Relaxed structures: LiAg3

Films of LiAg3 with (100) faces were cut to different thicknesses. Each has the bulk's composition, and bare surfaces. The in-plane lattice was held at the bulk's, and all atoms relaxed.

The (100) surface of LiAg3 (I4/mmm), 4.0 Å film, relaxed in PBEsol (VASP):
8
Lattice="3.9873 0 0 0 8.04 0 0 0 14.9937" pbc="T T F"
Li 1.994 4.02 6.326
Ag 0 1.851 6.564
Ag 0 6.189 6.564
Ag 1.994 0 6.696
Ag 0 4.02 8.298
Ag 1.994 2.169 8.43
Ag 1.994 5.871 8.43
Li 0 0 8.667

The (100) surface of LiAg3 (I4/mmm), 6.0 Å film, relaxed in PBEsol (VASP):
12
Lattice="3.9873 0 0 0 8.04 0 0 0 16.9873" pbc="T T F"
Li 1.994 4.02 6.445
Ag 1.994 0 6.496
Ag 0 1.934 6.569
Ag 0 6.107 6.569
Li 0 0 8.494
Ag 1.994 2.043 8.494
Ag 0 4.02 8.494
Ag 1.994 5.997 8.494
Ag 0 1.934 10.418
Ag 0 6.107 10.418
Ag 1.994 0 10.491
Li 1.994 4.02 10.542

The (100) surface of LiAg3 (I4/mmm), 8.0 Å film, relaxed in PBEsol (VASP):
16
Lattice="3.9873 0 0 0 8.04 0 0 0 18.981" pbc="T T F"
Ag 1.994 0 6.491
Li 1.994 4.02 6.469
Ag 0 1.901 6.592
Ag 0 6.139 6.592
Ag 0 4.02 8.434
Li 0 0 8.531
Ag 1.994 2.026 8.499
Ag 1.994 6.014 8.499
Li 1.994 4.02 10.45
Ag 1.994 0 10.547
Ag 0 1.994 10.482
Ag 0 6.046 10.482
Ag 1.994 2.119 12.389
Ag 1.994 5.921 12.389
Li 0 0 12.512
Ag 0 4.02 12.49
